Relaxed structures: VCrMnGe

A uniaxial stress strained VCrMnGe along [110]. Positive strain is tensile. The atoms and the rest of the lattice relaxed, so that the only stress is the imposed one.

VCrMnGe (F-43m), -1.2% uniaxial strain along [110], spin-polarized, relaxed in PBEsol (VASP) (doubtful):
{"group": "Imm2", "cell": {"a": 4.024, "b": 4.076, "c": 5.8}, "sites": [["Cr", "2b", 0, 0.5, 0.2504], ["Ge", "2a", 0, 0, 0.4997], ["Mn", "2b", 0, 0.5, 0.7495], ["V", "2a", 0, 0, 0.0004]]}

VCrMnGe (F-43m), -1.2% uniaxial strain along [110], spin-polarized, relaxed in r2SCAN (VASP) (doubtful):
{"group": "Imm2", "cell": {"a": 4.072, "b": 4.119, "c": 5.874}, "sites": [["Cr", "2b", 0, 0.5, 0.2503], ["Ge", "2a", 0, 0, 0.4996], ["Mn", "2b", 0, 0.5, 0.7495], ["V", "2a", 0, 0, 0.0006]]}

VCrMnGe (F-43m), -2.4% uniaxial strain along [110], spin-polarized, relaxed in PBEsol (VASP) (doubtful):
{"group": "Imm2", "cell": {"a": 3.975, "b": 4.078, "c": 5.845}, "sites": [["Cr", "2b", 0, 0.5, 0.2508], ["Ge", "2a", 0, 0, 0.4993], ["Mn", "2b", 0, 0.5, 0.7489], ["V", "2a", 0, 0, 0.001]]}

VCrMnGe (F-43m), -3.6% uniaxial strain along [110], spin-polarized, relaxed in PBEsol (VASP) (doubtful):
{"group": "Imm2", "cell": {"a": 3.926, "b": 4.08, "c": 5.896}, "sites": [["Cr", "2b", 0, 0.5, 0.2512], ["Ge", "2a", 0, 0, 0.4989], ["Mn", "2b", 0, 0.5, 0.7483], ["V", "2a", 0, 0, 0.0016]]}

VCrMnGe (F-43m), -3.6% uniaxial strain along [110], spin-polarized, relaxed in r2SCAN (VASP) (doubtful):
{"group": "Imm2", "cell": {"a": 3.973, "b": 4.118, "c": 5.973}, "sites": [["Cr", "2b", 0, 0.5, 0.251], ["Ge", "2a", 0, 0, 0.4988], ["Mn", "2b", 0, 0.5, 0.7484], ["V", "2a", 0, 0, 0.0018]]}

VCrMnGe (F-43m), -3.6% uniaxial strain along [110], other dimensions held, spin-polarized, relaxed in PBEsol (VASP) (doubtful):
{"group": "Imm2", "cell": {"a": 3.926, "b": 4.073, "c": 5.76}, "sites": [["Cr", "2b", 0, 0.5, 0.2512], ["Ge", "2a", 0, 0, 0.4991], ["Mn", "2b", 0, 0.5, 0.7486], ["V", "2a", 0, 0, 0.0011]]}

VCrMnGe (F-43m), -3.6% uniaxial strain along [110], other dimensions held, spin-polarized, relaxed in r2SCAN (VASP) (doubtful):
{"group": "Imm2", "cell": {"a": 3.973, "b": 4.122, "c": 5.829}, "sites": [["Cr", "2b", 0, 0.5, 0.749], ["Ge", "2a", 0, 0, 0.5011], ["Mn", "2b", 0, 0.5, 0.2515], ["V", "2a", 0, 0, 0.9983]]}
